Relaxed structures: NaLi7O4

In NaLi7O4, one Na atom in 4 was replaced by Co, Ag or Cd. All runs used one cell of 48 atoms, in which the atoms and the lattice relaxed.

Co substituting for Na in NaLi7O4 (P-43m), 1 in 4, spin-polarized, relaxed in PBE (VASP):
{"group": "I-43m", "cell": {"a": 9.534}, "sites": [["Co", "2a", 0, 0, 0], ["Li", "8c", 0.2464, 0.2464, 0.7536], ["Li", "12d", 0, 0.25, 0.5], ["Li", "12e", 0, 0, 0.2453], ["Li", "24g", 0.0061, 0.2497, 0.2497], ["Na", "6b", 0, 0, 0.5], ["O", "8c", 0.1266, 0.1266, 0.8734], ["O", "24g", 0.129, 0.3669, 0.6331]]}

Ag substituting for Na in NaLi7O4 (P-43m), 1 in 4, relaxed in PBE (VASP):
{"group": "I-43m", "cell": {"a": 9.603}, "sites": [["Ag", "2a", 0, 0, 0], ["Li", "8c", 0.2467, 0.2467, 0.2467], ["Li", "12d", 0, 0.25, 0.5], ["Li", "12e", 0, 0, 0.2525], ["Li", "24g", 0.0017, 0.2503, 0.7497], ["Na", "6b", 0, 0, 0.5], ["O", "8c", 0.1365, 0.1365, 0.8635], ["O", "24g", 0.1302, 0.1302, 0.369]]}

Cd substituting for Na in NaLi7O4 (P-43m), 1 in 4, spin-polarized, relaxed in PBE (VASP):
{"group": "I-43m", "cell": {"a": 9.659}, "sites": [["Cd", "2a", 0, 0, 0], ["Li", "8c", 0.2449, 0.2449, 0.2449], ["Li", "12d", 0, 0.25, 0.5], ["Li", "12e", 0, 0, 0.2587], ["Li", "24g", 0.0029, 0.2509, 0.7491], ["Na", "6b", 0, 0, 0.5], ["O", "8c", 0.1387, 0.1387, 0.8613], ["O", "24g", 0.1295, 0.1295, 0.3695]]}
